Relaxed structures: BeFeNi2

Biaxial strain was applied to BeFeNi2 in the (001) plane. Positive strain is tensile. The atoms and the rest of the lattice relaxed, so that the only stress is the imposed one.

BeFeNi2 (P4/mmm), +0.75% biaxial strain in the (001) plane, spin-polarized, relaxed in PBE (VASP):
{"group": "P4/mmm", "cell": {"a": 2.546, "c": 6.261}, "sites": [["Be", "1a", 0, 0, 0], ["Fe", "1b", 0, 0, 0.5], ["Ni", "2h", 0.5, 0.5, 0.2176]]}

BeFeNi2 (P4/mmm), +1.5% biaxial strain in the (001) plane, spin-polarized, relaxed in PBE (VASP):
{"group": "P4/mmm", "cell": {"a": 2.565, "c": 6.208}, "sites": [["Be", "1a", 0, 0, 0], ["Fe", "1b", 0, 0, 0.5], ["Ni", "2h", 0.5, 0.5, 0.2176]]}

BeFeNi2 (P4/mmm), +2.25% biaxial strain in the (001) plane, spin-polarized, relaxed in PBE (VASP):
{"group": "P4/mmm", "cell": {"a": 2.584, "c": 6.153}, "sites": [["Be", "1a", 0, 0, 0], ["Fe", "1b", 0, 0, 0.5], ["Ni", "2h", 0.5, 0.5, 0.2176]]}

BeFeNi2 (P4/mmm), +2.25% biaxial strain in the (001) plane, other dimensions held, spin-polarized, relaxed in PBE (VASP):
{"group": "P4/mmm", "cell": {"a": 2.584, "c": 6.313}, "sites": [["Be", "1a", 0, 0, 0], ["Fe", "1b", 0, 0, 0.5], ["Ni", "2h", 0.5, 0.5, 0.2178]]}
